Relaxed structures: Hf5S3Se5Te2

One point defect at a time was put into Hf5S3Se5Te2: Se-on-S antisite (site 3 of 3); S-on-Se antisite (site 5 of 5); Se interstitial. The perfect cell has 45 atoms. Its lattice was held, and the atoms relaxed.

Hf5S3Se5Te2 (P3m1), relaxed in r2SCAN+rVV10:
{"group": "P3m1", "cell": {"a": 3.75, "c": 31.266}, "sites": [["Hf", "1b", "1/3", "2/3", 0.0057], ["Hf", "1b", "1/3", "2/3", 0.1984], ["Hf", "1b", "1/3", "2/3", 0.3904], ["Hf", "1b", "1/3", "2/3", 0.6039], ["Hf", "1b", "1/3", "2/3", 0.7993], ["S", "1a", 0, 0, 0.2427], ["S", "1c", "2/3", "1/3", 0.1541], ["S", "1c", "2/3", "1/3", 0.962], ["Se", "1a", 0, 0, 0.0562], ["Se", "1a", 0, 0, 0.4404], ["Se", "1a", 0, 0, 0.6524], ["Se", "1c", "2/3", "1/3", 0.3405], ["Se", "1c", "2/3", "1/3", 0.7508], ["Te", "1a", 0, 0, 0.8593], ["Te", "1c", "2/3", "1/3", 0.5439]]}

A neutral Se-on-S antisite (site 3 of 3) in Hf5S3Se5Te2 (P3m1), 45-atom cell, relaxed in r2SCAN+D3(BJ):
{"group": "P31m", "cell": {"a": 6.496, "c": 31.231}, "sites": [["Hf", "3c", 0, 0.3333, 0.9955], ["Hf", "3c", 0, "1/3", 0.2011], ["Hf", "3c", 0, "1/3", 0.396], ["Hf", "3c", 0, "1/3", 0.6089], ["Hf", "3c", 0, 0.3372, 0.8001], ["S", "1a", 0, 0, 0.0391], ["S", "2b", "1/3", "2/3", 0.0391], ["S", "2b", "1/3", "2/3", 0.8446], ["S", "3c", 0, 0.6695, 0.7561], ["Se", "1a", 0, 0, 0.2496], ["Se", "1a", 0, 0, 0.6587], ["Se", "1a", 0, 0, 0.8501], ["Se", "2b", "1/3", "2/3", 0.2496], ["Se", "2b", "1/3", "2/3", 0.6587], ["Se", "3c", 0, 0.6661, 0.945], ["Se", "3c", 0, 0.6667, 0.5589], ["Se", "3c", 0, "2/3", 0.3475], ["Te", "1a", 0, 0, 0.456], ["Te", "2b", "1/3", "2/3", 0.456], ["Te", "3c", 0, "2/3", 0.1411]]}

A neutral Se-on-S antisite (site 3 of 3) in Hf5S3Se5Te2 (P3m1), 45-atom cell, relaxed in rVV10:
{"group": "P31m", "cell": {"a": 6.556, "c": 31.224}, "sites": [["Hf", "3c", 0, 0.3332, 0.9953], ["Hf", "3c", 0, "1/3", 0.201], ["Hf", "3c", 0, 0.3333, 0.396], ["Hf", "3c", 0, 0.3333, 0.6094], ["Hf", "3c", 0, 0.3374, 0.8], ["S", "1a", 0, 0, 0.0395], ["S", "2b", "1/3", "2/3", 0.0395], ["S", "2b", "1/3", "2/3", 0.8453], ["S", "3c", 0, 0.6697, 0.7555], ["Se", "1a", 0, 0, 0.2505], ["Se", "1a", 0, 0, 0.6602], ["Se", "1a", 0, 0, 0.8512], ["Se", "2b", "1/3", "2/3", 0.2505], ["Se", "2b", "1/3", "2/3", 0.6603], ["Se", "3c", 0, 0.666, 0.9436], ["Se", "3c", 0, 0.6667, 0.5583], ["Se", "3c", 0, 0.6667, 0.3465], ["Te", "1a", 0, 0, 0.4573], ["Te", "2b", "1/3", "2/3", 0.4573], ["Te", "3c", 0, "2/3", 0.1397]]}

A neutral Se-on-S antisite (site 3 of 3) in Hf5S3Se5Te2 (P3m1), 45-atom cell, relaxed in r2SCAN+rVV10:
{"group": "P31m", "cell": {"a": 6.495, "c": 31.266}, "sites": [["Hf", "3c", 0, 0.3333, 0.9954], ["Hf", "3c", 0, "1/3", 0.2012], ["Hf", "3c", 0, 0.3333, 0.396], ["Hf", "3c", 0, 0.3333, 0.6089], ["Hf", "3c", 0, 0.3372, 0.8001], ["S", "1a", 0, 0, 0.039], ["S", "2b", "1/3", "2/3", 0.039], ["S", "2b", "1/3", "2/3", 0.8446], ["S", "3c", 0, 0.6694, 0.7561], ["Se", "1a", 0, 0, 0.2497], ["Se", "1a", 0, 0, 0.6587], ["Se", "1a", 0, 0, 0.8501], ["Se", "2b", "1/3", "2/3", 0.2497], ["Se", "2b", "1/3", "2/3", 0.6587], ["Se", "3c", 0, 0.6661, 0.9449], ["Se", "3c", 0, 0.6667, 0.5589], ["Se", "3c", 0, "2/3", 0.3475], ["Te", "1a", 0, 0, 0.456], ["Te", "2b", "1/3", "2/3", 0.456], ["Te", "3c", 0, "2/3", 0.1412]]}

A neutral S-on-Se antisite (site 5 of 5) in Hf5S3Se5Te2 (P3m1), 45-atom cell, relaxed in r2SCAN+D3(BJ):
{"group": "P31m", "cell": {"a": 6.496, "c": 31.231}, "sites": [["Hf", "3c", 0, 0.6667, 0.2004], ["Hf", "3c", 0, 0.6667, 0.3959], ["Hf", "3c", 0, 0.6667, 0.6097], ["Hf", "3c", 0, 0.6667, 0.8021], ["Hf", "3c", 0, 0.6703, 0.9934], ["S", "1a", 0, 0, 0.7579], ["S", "1a", 0, 0, 0.9488], ["S", "2b", "1/3", "2/3", 0.7579], ["S", "3c", 0, 0.333, 0.8463], ["S", "3c", 0, 0.336, 0.0373], ["Se", "1a", 0, 0, 0.3474], ["Se", "1a", 0, 0, 0.5597], ["Se", "2b", "1/3", "2/3", 0.3474], ["Se", "2b", "1/3", "2/3", 0.5597], ["Se", "2b", "1/3", "2/3", 0.9431], ["Se", "3c", 0, 0.3333, 0.2489], ["Se", "3c", 0, "1/3", 0.6596], ["Te", "1a", 0, 0, 0.1403], ["Te", "2b", "1/3", "2/3", 0.1404], ["Te", "3c", 0, "1/3", 0.4559]]}

A neutral S-on-Se antisite (site 5 of 5) in Hf5S3Se5Te2 (P3m1), 45-atom cell, relaxed in rVV10:
{"group": "P31m", "cell": {"a": 6.556, "c": 31.224}, "sites": [["Hf", "3c", 0, 0.6667, 0.2], ["Hf", "3c", 0, 0.6667, 0.396], ["Hf", "3c", 0, 0.6667, 0.6104], ["Hf", "3c", 0, 0.6667, 0.8023], ["Hf", "3c", 0, 0.6704, 0.993], ["S", "1a", 0, 0, 0.7574], ["S", "1a", 0, 0, 0.9477], ["S", "2b", "1/3", "2/3", 0.7574], ["S", "3c", 0, 0.3329, 0.8472], ["S", "3c", 0, 0.3362, 0.0376], ["Se", "1a", 0, 0, 0.3464], ["Se", "1a", 0, 0, 0.5592], ["Se", "2b", "1/3", "2/3", 0.3464], ["Se", "2b", "1/3", "2/3", 0.5592], ["Se", "2b", "1/3", "2/3", 0.9415], ["Se", "3c", 0, 0.3333, 0.2496], ["Se", "3c", 0, 0.3333, 0.6613], ["Te", "1a", 0, 0, 0.1386], ["Te", "2b", "1/3", "2/3", 0.1386], ["Te", "3c", 0, 0.3333, 0.4574]]}

A neutral S-on-Se antisite (site 5 of 5) in Hf5S3Se5Te2 (P3m1), 45-atom cell, relaxed in r2SCAN+rVV10:
{"group": "P31m", "cell": {"a": 6.495, "c": 31.266}, "sites": [["Hf", "3c", 0, 0.6667, 0.2004], ["Hf", "3c", 0, "2/3", 0.396], ["Hf", "3c", 0, "2/3", 0.6098], ["Hf", "3c", 0, 0.6667, 0.8021], ["Hf", "3c", 0, 0.6702, 0.9934], ["S", "1a", 0, 0, 0.7578], ["S", "1a", 0, 0, 0.9487], ["S", "2b", "1/3", "2/3", 0.7578], ["S", "3c", 0, 0.333, 0.8464], ["S", "3c", 0, 0.336, 0.0373], ["Se", "1a", 0, 0, 0.3474], ["Se", "1a", 0, 0, 0.5598], ["Se", "2b", "1/3", "2/3", 0.3474], ["Se", "2b", "1/3", "2/3", 0.5598], ["Se", "2b", "1/3", "2/3", 0.943], ["Se", "3c", 0, 0.3333, 0.2489], ["Se", "3c", 0, 0.3333, 0.6596], ["Te", "1a", 0, 0, 0.1403], ["Te", "2b", "1/3", "2/3", 0.1403], ["Te", "3c", 0, "1/3", 0.456]]}

A neutral Se interstitial in Hf5S3Se5Te2 (P3m1), 45-atom cell, relaxed in r2SCAN+D3(BJ):
46
Lattice="5.6254 3.2478 0 -5.6254 3.2478 0 0 0 31.2308" pbc="T T T"
S -1.829 1.056 1.161
S -3.705 4.304 1.161
S 0.046 4.304 1.161
Te -5.485 3.173 4.188
Te -1.734 3.175 4.188
Te 2.018 3.173 4.188
Hf -3.605 2.089 6.052
Hf 0.145 2.089 6.052
Hf -1.73 5.337 6.055
Se -1.728 1.009 7.561
Se -3.606 4.251 7.561
Se 0.149 4.252 7.561
Se 2.309 3.01 10.496
Se -1.628 3.246 10.509
Se 0.142 6.307 10.513
Hf 0.275 2.088 11.828
Hf 2.1 5.229 11.826
Hf -1.577 5.258 12.345
Se 0.539 4.037 13.555
Te -1.616 1.457 13.89
Te -3.939 3.937 13.9
Te 3.71 2.174 15.186
Se -2.045 3.321 17.836
Se 1.696 3.339 17.837
Se 5.466 3.339 17.834
Hf -0.164 2.254 19.395
Hf 3.576 2.253 19.411
Hf 1.706 5.492 19.395
Se 1.708 1.163 20.943
Se -0.171 4.417 20.943
Se 3.587 4.415 20.943
S -1.932 3.273 23.83
S 1.818 3.273 23.83
S 5.569 3.273 23.83
Hf -0.055 2.189 25.205
Hf 3.695 2.189 25.205
Hf 1.82 5.437 25.205
S 1.822 1.106 26.578
S -0.053 4.354 26.578
S 3.697 4.354 26.578
Se -5.583 3.223 29.467
Se -1.833 3.223 29.467
Se 1.917 3.223 29.467
Hf -3.706 2.139 31.036
Hf 0.045 2.139 31.036
Hf -1.831 5.387 31.036

A neutral Se interstitial in Hf5S3Se5Te2 (P3m1), 45-atom cell, relaxed in rVV10:
46
Lattice="5.6773 3.2778 0 -5.6773 3.2778 0 0 0 31.224" pbc="T T T"
S -1.848 1.067 1.17
S -3.74 4.345 1.17
S 0.045 4.345 1.17
Te -5.549 3.204 4.142
Te -1.763 3.206 4.141
Te 2.023 3.204 4.141
Hf -3.652 2.109 6.04
Hf 0.133 2.109 6.04
Hf -1.759 5.387 6.043
Se -1.758 1.019 7.582
Se -3.653 4.292 7.582
Se 0.136 4.293 7.583
Se 2.284 3.048 10.463
Se -1.688 3.27 10.472
Se 0.102 6.373 10.472
Hf 0.238 2.117 11.835
Hf 2.064 5.287 11.835
Hf -1.617 5.295 12.32
Se 0.524 4.061 13.609
Te -1.691 1.496 13.957
Te -4.035 3.987 13.95
Te -1.881 5.463 15.234
Se -0.115 0.088 17.81
Se -2.022 3.341 17.809
Se 1.751 3.364 17.808
Hf -0.122 2.27 19.403
Hf 3.649 2.268 19.426
Hf 1.761 5.533 19.403
Se -2.016 1.174 20.982
Se 1.765 1.166 20.982
Se -0.132 4.451 20.984
S -1.938 3.303 23.805
S 1.847 3.303 23.804
S 5.631 3.303 23.805
Hf -0.044 2.209 25.2
Hf 3.741 2.209 25.2
Hf 1.848 5.487 25.2
S 1.85 1.116 26.593
S -0.043 4.394 26.593
S 3.742 4.394 26.593
Se -5.636 3.255 29.416
Se -1.852 3.255 29.416
Se 1.933 3.255 29.416
Hf -3.741 2.16 31.02
Hf 0.044 2.16 31.02
Hf -1.849 5.438 31.02

A neutral Se interstitial in Hf5S3Se5Te2 (P3m1), 45-atom cell, relaxed in r2SCAN+rVV10:
46
Lattice="5.6244 3.2473 0 -5.6244 3.2473 0 0 0 31.2659" pbc="T T T"
S -3.703 4.302 1.161
S 0.046 4.302 1.161
S 3.796 4.302 1.161
Te -5.479 3.168 4.19
Te -1.728 3.17 4.191
Te 2.022 3.168 4.19
Hf -3.599 2.084 6.056
Hf 0.151 2.084 6.056
Hf -1.724 5.332 6.06
Se -1.722 1.004 7.568
Se -3.6 4.247 7.568
Se 0.154 4.248 7.568
Se 2.313 3.008 10.502
Se -1.623 3.243 10.514
Se 0.146 6.304 10.519
Hf 0.279 2.086 11.839
Hf 2.103 5.226 11.837
Hf -1.57 5.251 12.351
Se 0.546 4.034 13.567
Te -1.614 1.455 13.905
Te -3.935 3.937 13.913
Te 3.72 2.169 15.205
Se -2.052 3.325 17.863
Se 1.69 3.341 17.862
Se 5.458 3.342 17.86
Hf -0.17 2.258 19.424
Hf 3.569 2.256 19.439
Hf 1.699 5.494 19.424
Se 1.701 1.166 20.973
Se -0.177 4.42 20.974
Se 3.58 4.419 20.973
S -1.937 3.276 23.857
S 1.813 3.276 23.857
S 5.562 3.276 23.857
Hf -0.06 2.193 25.236
Hf 3.69 2.193 25.236
Hf 1.815 5.44 25.236
S 1.817 1.11 26.612
S -0.058 4.357 26.612
S 3.691 4.357 26.612
Se -1.832 3.222 29.496
Se 1.917 3.222 29.496
Se 0.042 6.469 29.496
Hf 0.045 2.138 31.068
Hf -1.83 5.385 31.068
Hf 1.92 5.385 31.068
